Relaxed structures: ZnSe

Biaxial strain was applied to ZnSe in the (001) plane. Positive strain is tensile. The atoms and the rest of the lattice relaxed, so that the only stress is the imposed one.

ZnSe (F-43m), relaxed in PW91 (VASP):
{"group": "F-43m", "cell": {"a": 5.733}, "sites": [["Se", "4d", 0.25, 0.25, 0.75], ["Zn", "4a", 0, 0, 0]]}

ZnSe (F-43m), +0.75% biaxial strain in the (001) plane, relaxed in PBEsol (Quantum ESPRESSO):
{"group": "I-4m2", "cell": {"a": 4.011, "c": 5.578}, "sites": [["Se", "2c", 0, 0.5, 0.25], ["Zn", "2a", 0, 0, 0]]}

ZnSe (F-43m), +0.75% biaxial strain in the (001) plane, relaxed in PW91 (VASP):
{"group": "I-4m2", "cell": {"a": 4.085, "c": 5.683}, "sites": [["Se", "2c", 0, 0.5, 0.25], ["Zn", "2a", 0, 0, 0]]}

ZnSe (F-43m), +0.75% biaxial strain in the (001) plane, relaxed in PBE (CP2K):
{"group": "I-4m2", "cell": {"a": 4.098, "c": 5.703}, "sites": [["Se", "2c", 0, 0.5, 0.25], ["Zn", "2a", 0, 0, 0]]}

ZnSe (F-43m), +1.5% biaxial strain in the (001) plane, relaxed in PBEsol (Quantum ESPRESSO):
{"group": "I-4m2", "cell": {"a": 4.041, "c": 5.527}, "sites": [["Se", "2d", 0, 0.5, 0.75], ["Zn", "2a", 0, 0, 0]]}

ZnSe (F-43m), +1.5% biaxial strain in the (001) plane, relaxed in PW91 (VASP):
{"group": "I-4m2", "cell": {"a": 4.115, "c": 5.634}, "sites": [["Se", "2c", 0, 0.5, 0.25], ["Zn", "2a", 0, 0, 0]]}

ZnSe (F-43m), +1.5% biaxial strain in the (001) plane, relaxed in PBE (CP2K):
{"group": "I-4m2", "cell": {"a": 4.128, "c": 5.653}, "sites": [["Se", "2c", 0, 0.5, 0.25], ["Zn", "2a", 0, 0, 0]]}

ZnSe (F-43m), +2.25% biaxial strain in the (001) plane, relaxed in PBEsol (Quantum ESPRESSO):
{"group": "I-4m2", "cell": {"a": 4.071, "c": 5.474}, "sites": [["Se", "2c", 0, 0.5, 0.25], ["Zn", "2a", 0, 0, 0]]}

ZnSe (F-43m), +2.25% biaxial strain in the (001) plane, relaxed in PW91 (VASP):
{"group": "I-4m2", "cell": {"a": 4.146, "c": 5.583}, "sites": [["Se", "2d", 0, 0.5, 0.75], ["Zn", "2a", 0, 0, 0]]}

ZnSe (F-43m), +2.25% biaxial strain in the (001) plane, relaxed in PBE (CP2K):
{"group": "I-4m2", "cell": {"a": 4.159, "c": 5.603}, "sites": [["Se", "2c", 0, 0.5, 0.25], ["Zn", "2a", 0, 0, 0]]}

ZnSe (F-43m), +2.25% biaxial strain in the (001) plane, other dimensions held, relaxed in PBEsol (Quantum ESPRESSO):
{"group": "I-4m2", "cell": {"a": 4.071, "c": 5.63}, "sites": [["Se", "2c", 0, 0.5, 0.25], ["Zn", "2a", 0, 0, 0]]}

ZnSe (F-43m), +2.25% biaxial strain in the (001) plane, other dimensions held, relaxed in PW91 (VASP):
{"group": "I-4m2", "cell": {"a": 4.146, "c": 5.734}, "sites": [["Se", "2d", 0, 0.5, 0.75], ["Zn", "2a", 0, 0, 0]]}

ZnSe (F-43m), +2.25% biaxial strain in the (001) plane, other dimensions held, relaxed in PBE (CP2K):
{"group": "I-4m2", "cell": {"a": 4.159, "c": 5.752}, "sites": [["Se", "2c", 0, 0.5, 0.25], ["Zn", "2a", 0, 0, 0]]}
